Relaxed structures from a DFT study of Nb on Zr's site in ZrO2 (P21/c)

They can include metastable forms and reference structures, such as a clean host or a free molecule. Learned potentials proposed many of the starting structures, and made any amorphous part.

A periodic cell (NbO48Zr23, charge +1), relaxed in r2SCAN:
72
Lattice="6.0144 -5.2253 -5.2696 6.0144 5.2253 -5.2696 3.4302 0 10.5104" pbc="T T T"
O 8.549 0.889 -7.093
Zr 10.258 -0.237 -6.796
Zr 7.333 -2.825 -6.388
Zr 7.36 2.387 -6.376
O 9.069 -1.756 -6.06
O 10.916 1.282 -5.412
O 6.254 -1.27 -5.154
O 11.402 -1.27 -5.16
O 6.301 4.033 -5.078
O 8.105 1.737 -4.453
O 8.07 -3.563 -4.413
Zr 9.858 -2.389 -4.155
Zr 9.825 2.827 -4.186
Zr 12.077 0.222 -3.759
Zr 6.916 0.217 -3.74
O 8.637 -0.902 -3.456
O 5.403 -3.926 -2.812
O 10.498 1.341 -2.776
O 5.345 1.354 -2.745
O 5.807 -1.356 -2.523
O 10.987 -1.347 -2.535
O 5.858 3.915 -2.528
O 7.635 -4.38 -1.888
O 2.513 0.885 -1.807
O 7.672 0.868 -1.829
O 12.831 0.886 -1.845
Zr 14.553 -0.21 -1.552
Zr 4.244 -0.21 -1.53
Zr 9.405 -0.22 -1.545
Zr 6.484 -2.819 -1.118
Zr 6.496 2.395 -1.115
O 8.22 -1.752 -0.84
O 3.065 -1.734 -0.814
O 8.223 3.492 -0.836
O 4.904 1.273 -0.116
O 10.066 1.271 -0.139
O 5.395 -1.27 0.107
O 10.547 -1.268 0.094
O 7.25 -3.502 0.772
O 7.239 1.741 0.8
O 12.4 1.731 0.783
Zr 8.969 -2.39 1.083
Zr 8.973 2.832 1.092
Nb 0.919 0.246 1.518
Zr 6.055 0.223 1.513
Zr 11.209 0.22 1.502
O 7.778 -0.882 1.804
O 12.933 -0.889 1.817
O 2.534 -0.844 1.781
O 7.789 4.351 1.806
O 9.627 -3.874 2.504
O 4.468 1.343 2.51
O 9.64 1.34 2.494
O 4.9 -1.339 2.724
O 10.117 -1.344 2.728
O 10.111 3.882 2.751
O 6.805 0.874 3.432
Zr 3.385 -0.211 3.739
Zr 8.54 -0.21 3.717
Zr 5.616 -2.829 4.142
Zr 5.636 2.395 4.155
O 7.356 -1.739 4.429
O 7.394 3.483 4.445
O 4.05 1.267 5.135
O 9.211 1.287 5.13
O 9.236 -3.973 5.16
O 4.534 -1.267 5.372
O 6.381 1.747 6.072
Zr 8.099 -2.383 6.339
Zr 8.119 2.84 6.364
Zr 5.194 0.223 6.782
O 6.919 -0.871 7.065

A periodic cell (NbO48Zr23, charge -1, atomic moments summing to 1.6 μB), relaxed in r2SCAN:
72
Lattice="6.0144 -5.2253 -5.2696 6.0144 5.2253 -5.2696 3.4302 0 10.5104" pbc="T T T"
O 8.507 0.846 -7.061
Zr 10.277 -0.211 -6.802
Zr 7.341 2.403 -6.373
Zr 7.363 -2.86 -6.346
O 9.087 -1.749 -6.098
O 10.92 1.266 -5.366
O 6.262 -1.267 -5.151
O 11.416 -1.267 -5.161
O 6.276 3.924 -5.201
O 8.101 -3.451 -4.456
O 8.087 1.752 -4.446
Zr 9.803 -2.403 -4.181
Zr 9.817 2.85 -4.168
Zr 6.918 0.223 -3.747
Zr 12.062 0.218 -3.745
O 8.665 -0.841 -3.466
O 5.346 1.346 -2.758
O 10.495 1.354 -2.75
O 5.258 -3.872 -2.701
O 5.839 -1.342 -2.524
O 10.979 -1.34 -2.521
O 5.826 3.864 -2.518
O 7.652 -4.346 -1.846
O 2.533 0.863 -1.831
O 7.668 0.87 -1.817
O 12.831 0.882 -1.835
Zr 4.255 -0.227 -1.538
Zr 9.399 -0.218 -1.539
Zr 14.576 -0.217 -1.547
Zr 6.479 -2.843 -1.116
Zr 6.481 2.399 -1.119
O 3.088 -1.765 -0.842
O 8.225 -1.745 -0.831
O 8.217 3.492 -0.831
O 4.919 1.265 -0.13
O 10.06 1.27 -0.13
O 5.406 -1.266 0.106
O 10.546 -1.267 0.107
O 7.249 -3.5 0.799
O 7.243 1.74 0.805
O 12.378 1.748 0.806
Zr 8.974 -2.398 1.09
Zr 8.974 2.841 1.081
Zr 6.056 0.224 1.513
Zr 11.21 0.218 1.524
Nb 0.856 0.227 1.555
O 2.627 -0.87 1.792
O 7.783 -0.881 1.799
O 12.927 -0.876 1.802
O 7.785 4.346 1.807
O 9.645 -3.892 2.495
O 4.485 1.348 2.504
O 9.623 1.349 2.497
O 10.109 -1.354 2.735
O 4.961 -1.337 2.737
O 10.129 3.88 2.705
O 6.814 0.879 3.431
Zr 3.372 -0.211 3.696
Zr 8.546 -0.229 3.723
Zr 5.627 -2.831 4.154
Zr 5.632 2.396 4.15
O 7.355 -1.737 4.432
O 7.35 3.507 4.436
O 9.163 -3.944 5.129
O 4.051 1.271 5.129
O 9.196 1.259 5.124
O 4.533 -1.261 5.355
O 6.389 1.75 6.059
Zr 8.141 2.87 6.345
Zr 8.136 -2.419 6.355
Zr 5.216 0.221 6.763
O 6.944 -0.871 7.046

A periodic cell (NbO48Zr23, atomic moments summing to 0.8 μB), relaxed in r2SCAN:
72
Lattice="6.0144 -5.2253 -5.2696 6.0144 5.2253 -5.2696 3.4302 0 10.5104" pbc="T T T"
O 8.532 0.877 -7.087
Zr 10.267 -0.218 -6.802
Zr 7.346 -2.833 -6.378
Zr 7.351 2.398 -6.372
O 9.075 -1.749 -6.08
O 10.922 1.27 -5.391
O 6.254 -1.264 -5.152
O 11.402 -1.272 -5.157
O 6.312 3.975 -5.14
O 8.075 -3.514 -4.452
O 8.104 1.723 -4.461
Zr 9.824 -2.396 -4.169
Zr 9.818 2.839 -4.173
Zr 12.07 0.22 -3.751
Zr 6.916 0.222 -3.745
O 8.643 -0.884 -3.456
O 10.496 1.344 -2.762
O 5.347 1.356 -2.754
O 5.339 -3.892 -2.748
O 5.819 -1.347 -2.523
O 10.979 -1.347 -2.53
O 5.839 3.896 -2.516
O 7.625 -4.383 -1.859
O 2.521 0.876 -1.823
O 7.67 0.869 -1.822
O 12.833 0.882 -1.838
Zr 4.247 -0.215 -1.535
Zr 9.403 -0.219 -1.541
Zr 14.568 -0.212 -1.547
Zr 6.477 -2.828 -1.113
Zr 6.489 2.397 -1.114
O 8.225 -1.756 -0.841
O 3.079 -1.746 -0.825
O 8.219 3.491 -0.825
O 4.909 1.269 -0.125
O 10.063 1.27 -0.133
O 5.4 -1.266 0.107
O 10.546 -1.267 0.1
O 7.248 -3.5 0.787
O 7.238 1.742 0.805
O 12.393 1.738 0.792
Zr 8.969 -2.392 1.084
Zr 8.973 2.839 1.09
Nb 0.902 0.244 1.545
Zr 6.054 0.225 1.513
Zr 11.208 0.221 1.512
O 2.585 -0.894 1.805
O 7.78 -0.878 1.798
O 12.93 -0.881 1.807
O 7.786 4.349 1.808
O 9.634 -3.878 2.496
O 4.471 1.342 2.506
O 9.63 1.346 2.497
O 4.94 -1.338 2.734
O 10.111 -1.341 2.73
O 10.119 3.885 2.728
O 6.807 0.877 3.433
Zr 3.379 -0.219 3.716
Zr 8.54 -0.216 3.719
Zr 5.622 -2.833 4.147
Zr 5.634 2.396 4.155
O 7.359 -1.741 4.428
O 7.377 3.498 4.441
O 9.216 -3.959 5.144
O 4.05 1.268 5.129
O 9.202 1.278 5.125
O 4.534 -1.265 5.364
O 6.387 1.752 6.065
Zr 8.113 -2.399 6.346
Zr 8.136 2.866 6.353
Zr 5.205 0.226 6.77
O 6.929 -0.872 7.054

A periodic cell (NbO96Zr47, charge +1), relaxed in r2SCAN:
144
Lattice="-4.2916 10.4506 -5.2504 -4.2916 -10.4506 -5.2504 -6.8758 0 10.5295" pbc="T T T"
Nb -7.661 0.247 -8.981
O -9.186 1.304 -8.043
O -8.736 -1.308 -7.764
O -6.961 0.844 -7.113
O -6.928 -4.352 -7.049
Zr -10.35 -0.227 -6.762
Zr -8.107 -2.825 -6.341
Zr -8.11 2.407 -6.342
O -6.373 -1.734 -6.069
O -6.375 3.47 -6.072
O -4.535 -3.96 -5.361
O -9.681 1.276 -5.378
O -4.547 1.264 -5.368
O -4.528 6.516 -5.36
O -4.498 -9.202 -5.332
O -9.205 -1.268 -5.128
O -7.357 -3.479 -4.425
O -7.348 1.728 -4.447
O -7.348 6.975 -4.414
Zr -5.635 -7.608 -4.148
Zr -10.78 -2.393 -4.13
Zr -5.623 -2.395 -4.137
Zr -5.626 2.835 -4.139
Zr -5.618 8.067 -4.126
Zr -8.545 -5.003 -3.714
Zr -3.39 -5.008 -3.722
Zr -8.538 0.216 -3.72
Zr -3.392 0.219 -3.722
Zr -8.542 5.448 -3.709
Zr -3.393 5.45 -3.716
O -6.808 -6.091 -3.435
O -11.967 -0.869 -3.419
O -6.804 -0.87 -3.434
O -6.809 4.355 -3.433
O -10.119 -3.878 -2.719
O -4.958 -3.883 -2.728
O -10.114 1.342 -2.731
O -4.961 1.349 -2.731
O -4.965 6.589 -2.722
O -4.495 -6.587 -2.5
O -9.636 -1.34 -2.495
O -4.474 -1.345 -2.497
O -9.642 3.883 -2.489
O -4.482 3.888 -2.5
O -7.792 -4.35 -1.792
O -2.635 -4.359 -1.8
O -12.949 0.88 -1.775
O -7.788 0.875 -1.8
O -2.63 0.874 -1.801
O -7.793 6.1 -1.79
Zr -6.06 -5.438 -1.508
Zr -11.21 -0.212 -1.506
Zr -6.055 -0.218 -1.51
Zr -6.061 5.011 -1.506
Zr -8.972 -2.825 -1.083
Zr -3.809 -2.829 -1.085
Zr -8.971 2.394 -1.087
Zr -3.825 2.397 -1.092
Zr -8.979 7.621 -1.083
O -7.242 -6.96 -0.798
O -12.394 -1.738 -0.79
O -7.24 -1.737 -0.798
O -2.046 -1.747 -0.801
O -7.242 3.486 -0.8
O -2.076 3.476 -0.812
O -7.239 8.714 -0.802
O -5.387 -3.953 -0.099
O -10.561 -3.942 -0.085
O -10.559 1.275 -0.091
O -5.393 1.27 -0.1
O -10.553 6.492 -0.091
O -5.394 6.497 -0.099
O -10.071 -6.487 0.137
O -4.909 -6.495 0.128
O -10.074 -1.263 0.138
O -4.906 -1.268 0.131
O -10.077 3.952 0.145
O -4.912 3.956 0.128
O -8.224 -8.711 0.838
O -8.223 -3.483 0.838
O -8.227 1.744 0.838
O -3.057 1.736 0.824
O -8.224 6.973 0.838
O -13.375 -3.473 0.852
O -13.407 1.663 0.891
Zr -6.491 -7.618 1.118
Zr -11.649 -2.397 1.114
Zr -6.488 -2.393 1.122
Zr -11.62 2.839 1.141
Zr -6.49 2.833 1.121
Zr -9.405 -5.003 1.547
Zr -9.407 0.222 1.544
Zr -4.253 0.221 1.541
Zr -9.4 5.449 1.543
O -7.68 -6.104 1.84
O -7.681 -0.873 1.832
O -2.517 -0.875 1.829
O -12.923 -0.837 1.809
O -12.837 4.325 1.844
O -7.672 4.358 1.83
O -10.983 -3.876 2.533
O -5.832 -3.883 2.533
O -11.002 1.344 2.534
O -5.825 1.343 2.533
O -10.981 6.565 2.539
O -10.497 -6.574 2.768
O -10.559 -1.336 2.754
O -5.348 -1.339 2.761
O -10.498 3.879 2.761
O -5.345 3.883 2.758
O -10.504 9.107 2.79
O -8.663 -4.361 3.474
O -8.668 0.866 3.468
O -3.482 0.887 3.451
O -8.654 6.102 3.467
Zr -6.917 5.009 3.748
Zr -12.072 -5.439 3.756
Zr -6.929 -5.449 3.754
Zr -12.076 -0.213 3.768
Zr -6.926 -0.218 3.753
Zr -12.071 5.011 3.759
Zr -9.848 -8.052 4.16
Zr -9.843 -2.831 4.176
Zr -9.838 2.395 4.178
Zr -4.682 2.397 4.169
Zr -9.825 7.616 4.175
O -8.119 -6.986 4.489
O -8.113 -1.742 4.459
O -8.107 3.486 4.456
O -6.261 1.271 5.162
O -10.922 -6.503 5.399
O -10.929 -1.264 5.394
O -5.784 -1.268 5.396
O -10.934 3.967 5.397
O -10.875 9.257 5.467
O -9.087 -3.489 6.097
O -9.092 1.747 6.096
Zr -7.356 -2.396 6.382
Zr -7.356 2.836 6.374
Zr -5.116 0.22 6.801
O -8.534 -0.869 7.094
O -8.535 4.363 7.086
O -6.697 1.351 7.797
Zr -7.784 -0.212 9.007

A periodic cell (NbO96Zr47, charge -1, atomic moments summing to 1.6 μB), relaxed in r2SCAN:
144
Lattice="-4.2916 10.4506 -5.2504 -4.2916 -10.4506 -5.2504 -6.8758 0 10.5295" pbc="T T T"
Nb -7.727 0.225 -8.95
O -8.776 -1.368 -7.752
O -6.926 -4.361 -7.057
O -6.941 0.879 -7.074
Zr -10.337 -0.219 -6.771
Zr -8.112 -2.837 -6.353
Zr -8.117 2.386 -6.357
O -6.383 -1.74 -6.063
O -6.374 3.484 -6.068
O -4.571 -9.17 -5.359
O -4.534 -3.957 -5.367
O -4.533 1.265 -5.371
O -4.533 6.481 -5.368
O -9.69 1.264 -5.336
O -9.201 -1.273 -5.122
O -7.356 -3.485 -4.425
O -7.355 1.734 -4.431
O -7.351 6.968 -4.428
Zr -5.623 2.825 -4.15
Zr -5.602 -7.642 -4.137
Zr -10.777 -2.399 -4.137
Zr -5.625 -2.394 -4.148
Zr -5.6 8.085 -4.148
Zr -8.533 -5.011 -3.716
Zr -3.386 -5.005 -3.728
Zr -8.544 0.218 -3.715
Zr -3.385 0.214 -3.727
Zr -8.533 5.45 -3.724
Zr -3.386 5.439 -3.73
O -6.802 -6.097 -3.436
O -11.953 -0.872 -3.434
O -6.808 -0.872 -3.436
O -6.806 4.349 -3.439
O -5.045 -9.099 -2.684
O -10.114 -3.886 -2.726
O -4.963 -3.88 -2.736
O -10.114 1.346 -2.721
O -4.962 1.338 -2.738
O -4.959 6.558 -2.741
O -4.468 -6.561 -2.508
O -9.631 -1.349 -2.496
O -4.481 -1.345 -2.507
O -9.629 3.88 -2.501
O -4.479 3.874 -2.507
O -7.787 -4.358 -1.794
O -2.633 -4.351 -1.805
O -12.926 0.864 -1.802
O -7.788 0.87 -1.795
O -2.636 0.866 -1.804
O -7.787 6.089 -1.797
Zr -6.052 -5.447 -1.52
Zr -11.207 -0.226 -1.504
Zr -6.056 -0.221 -1.516
Zr -6.05 5.002 -1.52
Zr -8.976 -2.837 -1.085
Zr -3.813 -2.831 -1.092
Zr -8.973 2.395 -1.086
Zr -3.811 2.388 -1.094
Zr -8.968 7.615 -1.087
O -7.237 -6.97 -0.808
O -12.376 -1.763 -0.812
O -7.24 -1.746 -0.809
O -2.097 -1.727 -0.811
O -7.236 3.481 -0.809
O -2.087 3.482 -0.815
O -7.242 8.698 -0.801
O -10.542 -3.968 -0.098
O -5.392 -3.957 -0.107
O -10.537 1.263 -0.1
O -5.397 1.266 -0.109
O -10.548 6.493 -0.099
O -5.393 6.488 -0.108
O -10.064 -6.498 0.136
O -4.91 -6.491 0.12
O -10.057 -1.27 0.134
O -4.915 -1.269 0.123
O -10.057 3.961 0.126
O -4.909 3.957 0.124
O -8.218 -8.703 0.835
O -13.376 -3.495 0.84
O -8.219 -3.486 0.834
O -8.216 1.74 0.833
O -3.077 1.744 0.83
O -13.365 1.771 0.831
O -8.22 6.961 0.836
Zr -6.482 -7.617 1.114
Zr -11.655 -2.382 1.127
Zr -6.487 -2.395 1.112
Zr -11.665 2.82 1.114
Zr -6.483 2.83 1.111
Zr -9.408 -5.008 1.547
Zr -9.405 0.218 1.541
Zr -4.248 0.218 1.538
Zr -9.408 5.438 1.545
O -7.665 -6.09 1.818
O -12.83 -0.878 1.824
O -7.669 -0.872 1.82
O -2.535 -0.879 1.825
O -12.813 4.38 1.828
O -7.668 4.35 1.82
O -10.978 -3.881 2.537
O -5.819 -3.881 2.519
O -10.973 1.342 2.535
O -5.831 1.344 2.523
O -10.978 6.573 2.531
O -10.486 9.105 2.744
O -10.493 -6.575 2.766
O -5.348 -1.351 2.753
O -10.493 -1.342 2.763
O -10.494 3.879 2.768
O -5.34 3.878 2.753
O -8.649 -4.351 3.464
O -8.648 0.869 3.463
O -3.517 0.855 3.469
O -8.652 6.082 3.466
Zr -6.912 -5.444 3.74
Zr -12.087 -0.218 3.729
Zr -6.916 -0.221 3.741
Zr -6.919 5.002 3.745
Zr -12.067 -5.455 3.757
Zr -12.068 5.004 3.754
Zr -9.822 -8.084 4.199
Zr -9.838 -2.83 4.171
Zr -9.834 2.391 4.172
Zr -4.679 2.389 4.163
Zr -9.839 7.625 4.172
O -8.093 -6.962 4.438
O -8.101 -1.741 4.45
O -8.096 3.475 4.454
O -6.256 1.264 5.155
O -10.923 -6.489 5.395
O -10.928 -1.27 5.391
O -5.771 -1.269 5.376
O -10.923 3.948 5.394
O -10.914 9.149 5.351
O -9.084 -3.475 6.093
O -9.08 1.738 6.095
Zr -7.345 -2.392 6.37
Zr -7.342 2.826 6.38
Zr -5.105 0.217 6.79
O -8.528 -0.874 7.084
O -8.527 4.346 7.084
O -6.68 1.334 7.787
Zr -7.761 -0.22 9.016

A periodic cell (NbO96Zr47, atomic moments summing to 0.8 μB), relaxed in r2SCAN:
144
Lattice="-4.2916 10.4506 -5.2504 -4.2916 -10.4506 -5.2504 -6.8758 0 10.5295" pbc="T T T"
Nb -7.681 0.243 -8.956
O -8.753 -1.33 -7.754
O -6.926 -4.353 -7.055
O -6.969 0.841 -7.091
Zr -10.34 -0.218 -6.769
Zr -8.109 -2.828 -6.346
Zr -8.117 2.4 -6.348
O -6.378 -1.738 -6.059
O -6.371 3.468 -6.078
O -4.535 -3.957 -5.363
O -9.687 1.273 -5.355
O -4.542 1.261 -5.372
O -4.533 6.499 -5.366
O -4.521 -9.188 -5.343
O -9.204 -1.269 -5.125
O -7.357 -3.482 -4.424
O -7.351 1.731 -4.441
O -7.343 6.976 -4.42
Zr -5.622 -7.622 -4.143
Zr -10.78 -2.394 -4.136
Zr -5.624 -2.394 -4.14
Zr -5.624 2.828 -4.148
Zr -5.599 8.088 -4.138
Zr -8.54 -5.005 -3.716
Zr -3.391 -5.006 -3.726
Zr -8.542 0.218 -3.717
Zr -3.387 0.215 -3.724
Zr -3.39 5.446 -3.726
Zr -8.533 5.453 -3.718
O -6.806 -6.094 -3.436
O -11.962 -0.869 -3.428
O -6.806 -0.87 -3.433
O -6.804 4.354 -3.441
O -4.958 -9.114 -2.731
O -10.117 -3.881 -2.725
O -4.959 -3.88 -2.731
O -10.115 1.346 -2.725
O -4.959 1.343 -2.736
O -4.959 6.581 -2.734
O -4.484 -6.571 -2.504
O -9.635 -1.343 -2.496
O -4.476 -1.345 -2.501
O -9.635 3.884 -2.496
O -4.481 3.881 -2.506
O -7.789 -4.352 -1.794
O -2.633 -4.356 -1.803
O -12.942 0.872 -1.789
O -7.787 0.874 -1.798
O -2.63 0.871 -1.802
O -7.788 6.095 -1.795
Zr -6.057 -5.439 -1.514
Zr -11.21 -0.218 -1.506
Zr -6.054 -0.219 -1.513
Zr -6.053 5.008 -1.516
Zr -8.975 -2.83 -1.084
Zr -3.806 -2.829 -1.086
Zr -8.973 2.396 -1.087
Zr -3.816 2.393 -1.096
Zr -8.972 7.62 -1.086
O -7.239 -6.963 -0.804
O -12.385 -1.749 -0.802
O -7.239 -1.741 -0.804
O -2.065 -1.734 -0.805
O -7.239 3.486 -0.807
O -2.08 3.478 -0.813
O -7.239 8.709 -0.805
O -10.548 -3.957 -0.095
O -5.385 -3.953 -0.103
O -10.551 1.27 -0.096
O -5.393 1.27 -0.106
O -10.549 6.492 -0.097
O -5.393 6.494 -0.106
O -10.07 -6.493 0.135
O -4.909 -6.492 0.123
O -10.064 -1.265 0.135
O -4.909 -1.267 0.127
O -10.073 3.953 0.136
O -4.91 3.958 0.124
O -8.222 -8.706 0.836
O -13.368 -3.502 0.833
O -8.219 -3.484 0.836
O -13.399 1.713 0.848
O -8.221 1.743 0.833
O -3.064 1.743 0.826
O -8.222 6.967 0.834
Zr -6.487 -7.616 1.116
Zr -11.655 -2.387 1.122
Zr -6.487 -2.393 1.116
Zr -11.648 2.826 1.126
Zr -6.486 2.833 1.114
Zr -9.408 -5.004 1.545
Zr -9.406 0.221 1.541
Zr -4.249 0.222 1.539
Zr -9.405 5.444 1.542
O -7.673 -6.097 1.828
O -12.875 -0.893 1.833
O -7.674 -0.87 1.825
O -2.521 -0.87 1.823
O -12.832 4.344 1.835
O -7.671 4.354 1.822
O -10.98 -3.878 2.536
O -5.824 -3.881 2.525
O -10.993 1.34 2.531
O -5.828 1.345 2.526
O -10.981 6.567 2.533
O -10.499 -6.57 2.764
O -10.517 -1.339 2.762
O -5.347 -1.342 2.755
O -10.5 3.875 2.759
O -5.343 3.882 2.754
O -10.497 9.107 2.764
O -8.655 -4.357 3.469
O -8.659 0.868 3.463
O -3.497 0.877 3.457
O -8.653 6.094 3.46
Zr -6.921 -5.447 3.746
Zr -12.079 -0.225 3.745
Zr -6.921 -0.218 3.746
Zr -6.92 5.007 3.745
Zr -12.071 -5.444 3.755
Zr -12.069 5.006 3.755
Zr -9.84 -8.061 4.171
Zr -9.839 -2.832 4.175
Zr -9.84 2.391 4.172
Zr -4.682 2.395 4.166
Zr -9.834 7.621 4.174
O -8.108 -6.977 4.462
O -8.106 -1.742 4.454
O -8.106 3.482 4.453
O -6.259 1.268 5.157
O -10.926 -6.493 5.396
O -10.927 -1.27 5.393
O -5.777 -1.268 5.385
O -10.93 3.958 5.392
O -10.87 9.2 5.405
O -9.084 -3.485 6.096
O -9.089 1.742 6.093
Zr -7.35 -2.394 6.376
Zr -7.353 2.832 6.374
Zr -5.112 0.22 6.795
O -8.53 -0.872 7.09
O -8.535 4.35 7.088
O -6.692 1.345 7.792
Zr -7.768 -0.214 9.015

A periodic cell (NbO48Zr23, charge +1), relaxed in HSE06:
72
Lattice="6.0144 -5.2253 -5.2696 6.0144 5.2253 -5.2696 3.4302 0 10.5104" pbc="T T T"
O 8.558 0.898 -7.106
Zr 10.252 -0.24 -6.798
Zr 7.338 -2.824 -6.39
Zr 7.368 2.385 -6.375
O 9.061 -1.748 -6.045
O 10.929 1.281 -5.423
O 11.391 -1.269 -5.153
O 6.243 -1.27 -5.148
O 6.29 4.038 -5.065
O 8.114 1.729 -4.468
O 8.069 -3.577 -4.423
Zr 9.855 -2.388 -4.157
Zr 9.823 2.827 -4.19
Zr 12.081 0.224 -3.754
Zr 6.923 0.219 -3.738
O 8.63 -0.912 -3.442
O 5.416 -3.928 -2.821
O 10.509 1.341 -2.783
O 5.358 1.354 -2.753
O 5.798 -1.358 -2.518
O 10.975 -1.348 -2.529
O 5.845 3.915 -2.519
O 7.641 -4.372 -1.902
O 12.839 0.896 -1.857
O 2.522 0.893 -1.82
O 7.682 0.877 -1.842
Zr 14.547 -0.21 -1.557
Zr 4.243 -0.211 -1.532
Zr 9.403 -0.221 -1.547
Zr 6.489 -2.819 -1.114
Zr 6.501 2.392 -1.112
O 3.06 -1.725 -0.801
O 8.213 -1.743 -0.826
O 8.214 3.501 -0.822
O 4.914 1.274 -0.122
O 10.077 1.27 -0.145
O 5.385 -1.27 0.114
O 10.536 -1.269 0.102
O 7.258 -3.513 0.759
O 7.247 1.733 0.787
O 12.408 1.72 0.77
Zr 8.965 -2.388 1.083
Zr 8.97 2.834 1.091
Zr 6.059 0.225 1.515
Zr 11.213 0.219 1.505
Nb 0.923 0.25 1.521
O 7.769 -0.891 1.816
O 12.926 -0.9 1.831
O 2.52 -0.846 1.79
O 7.781 4.342 1.818
O 9.638 -3.875 2.498
O 4.477 1.342 2.503
O 9.652 1.339 2.487
O 4.886 -1.338 2.73
O 10.105 -1.343 2.736
O 10.1 3.883 2.761
O 6.812 0.884 3.418
Zr 3.38 -0.212 3.736
Zr 8.535 -0.211 3.713
Zr 5.619 -2.831 4.146
Zr 5.641 2.394 4.159
O 7.348 -1.729 4.443
O 7.388 3.494 4.46
O 4.058 1.266 5.126
O 9.223 1.29 5.122
O 9.249 -3.971 5.152
O 4.522 -1.267 5.38
O 6.388 1.737 6.058
Zr 8.093 -2.381 6.335
Zr 8.113 2.841 6.363
Zr 5.198 0.224 6.784
O 6.911 -0.88 7.078

A periodic cell (NbO48Zr23, net moment 1 μB), relaxed in HSE06:
72
Lattice="6.0144 -5.2253 -5.2696 6.0144 5.2253 -5.2696 3.4302 0 10.5104" pbc="T T T"
O 8.542 0.886 -7.1
Zr 10.266 -0.219 -6.805
Zr 7.349 -2.835 -6.374
Zr 7.352 2.396 -6.369
O 9.068 -1.739 -6.068
O 10.933 1.27 -5.397
O 11.393 -1.272 -5.151
O 6.243 -1.266 -5.146
O 6.293 3.971 -5.133
O 8.084 -3.518 -4.466
O 8.114 1.715 -4.474
Zr 9.825 -2.393 -4.172
Zr 9.817 2.84 -4.174
Zr 6.918 0.222 -3.744
Zr 12.073 0.219 -3.749
O 8.635 -0.893 -3.443
O 5.354 -3.891 -2.757
O 10.508 1.343 -2.768
O 5.358 1.356 -2.763
O 5.81 -1.346 -2.516
O 10.968 -1.346 -2.521
O 5.826 3.897 -2.513
O 7.639 -4.369 -1.873
O 12.839 0.892 -1.852
O 2.529 0.884 -1.836
O 7.679 0.881 -1.838
Zr 4.246 -0.217 -1.537
Zr 9.399 -0.221 -1.544
Zr 14.564 -0.213 -1.547
Zr 6.476 -2.829 -1.111
Zr 6.489 2.397 -1.113
O 3.069 -1.736 -0.811
O 8.214 -1.745 -0.826
O 8.21 3.5 -0.813
O 4.919 1.269 -0.131
O 10.074 1.269 -0.14
O 5.388 -1.268 0.115
O 10.534 -1.267 0.107
O 7.254 -3.507 0.776
O 7.246 1.732 0.79
O 12.401 1.73 0.78
Zr 8.966 -2.392 1.083
Zr 8.969 2.839 1.088
Nb 0.91 0.246 1.546
Zr 6.057 0.224 1.514
Zr 11.211 0.222 1.515
O 2.582 -0.904 1.819
O 7.773 -0.886 1.812
O 12.923 -0.889 1.818
O 7.779 4.34 1.822
O 9.645 -3.879 2.491
O 4.481 1.342 2.497
O 9.642 1.346 2.489
O 4.933 -1.341 2.741
O 10.1 -1.341 2.738
O 10.107 3.885 2.736
O 6.815 0.888 3.418
Zr 3.381 -0.224 3.713
Zr 8.538 -0.215 3.718
Zr 5.626 -2.833 4.151
Zr 5.635 2.394 4.156
O 7.352 -1.731 4.442
O 7.365 3.508 4.454
O 9.224 -3.96 5.14
O 4.059 1.268 5.122
O 9.212 1.279 5.119
O 4.523 -1.267 5.372
O 6.392 1.741 6.051
Zr 8.11 -2.396 6.345
Zr 8.129 2.864 6.351
Zr 5.207 0.227 6.771
O 6.92 -0.881 7.069

A periodic cell (NbO48Zr23, charge -1, net moment 2 μB), relaxed in HSE06:
72
Lattice="6.0144 -5.2253 -5.2696 6.0144 5.2253 -5.2696 3.4302 0 10.5104" pbc="T T T"
O 8.516 0.859 -7.08
Zr 10.273 -0.209 -6.808
Zr 7.342 2.403 -6.371
Zr 7.368 -2.859 -6.344
O 9.08 -1.736 -6.09
O 10.937 1.265 -5.375
O 11.406 -1.265 -5.157
O 6.251 3.916 -5.202
O 6.25 -1.271 -5.143
O 8.118 -3.453 -4.479
O 8.097 1.741 -4.462
Zr 9.802 -2.399 -4.188
Zr 9.819 2.848 -4.168
Zr 6.92 0.222 -3.748
Zr 12.064 0.219 -3.742
O 8.656 -0.852 -3.451
O 5.357 1.342 -2.769
O 10.506 1.353 -2.756
O 5.266 -3.864 -2.702
O 5.831 -1.341 -2.518
O 10.967 -1.339 -2.514
O 5.802 3.855 -2.511
O 7.671 -4.327 -1.846
O 2.54 0.871 -1.842
O 7.676 0.883 -1.834
O 12.836 0.89 -1.848
Zr 4.254 -0.227 -1.543
Zr 9.397 -0.217 -1.54
Zr 14.57 -0.218 -1.549
Zr 6.482 -2.841 -1.113
Zr 6.48 2.395 -1.116
O 3.08 -1.753 -0.826
O 8.215 -1.731 -0.815
O 8.207 3.5 -0.818
O 4.928 1.264 -0.137
O 10.07 1.271 -0.137
O 5.392 -1.265 0.114
O 10.534 -1.267 0.114
O 7.255 -3.504 0.79
O 7.251 1.732 0.792
O 12.387 1.737 0.793
Zr 8.973 -2.395 1.089
Zr 8.971 2.842 1.08
Zr 6.06 0.226 1.515
Zr 11.211 0.218 1.524
Nb 0.862 0.218 1.563
O 2.637 -0.889 1.816
O 7.777 -0.888 1.813
O 12.92 -0.882 1.808
O 7.776 4.338 1.82
O 9.654 -3.892 2.489
O 4.497 1.347 2.495
O 9.635 1.349 2.489
O 10.097 -1.353 2.742
O 4.96 -1.338 2.745
O 10.116 3.882 2.712
O 6.823 0.888 3.418
Zr 3.373 -0.214 3.696
Zr 8.543 -0.229 3.723
Zr 5.629 -2.832 4.156
Zr 5.632 2.394 4.151
O 7.348 -1.729 4.445
O 7.336 3.517 4.447
O 9.174 -3.943 5.122
O 4.062 1.272 5.123
O 9.208 1.26 5.117
O 4.523 -1.264 5.364
O 6.394 1.737 6.044
Zr 8.131 2.867 6.339
Zr 8.134 -2.418 6.354
Zr 5.217 0.222 6.766
O 6.933 -0.883 7.062
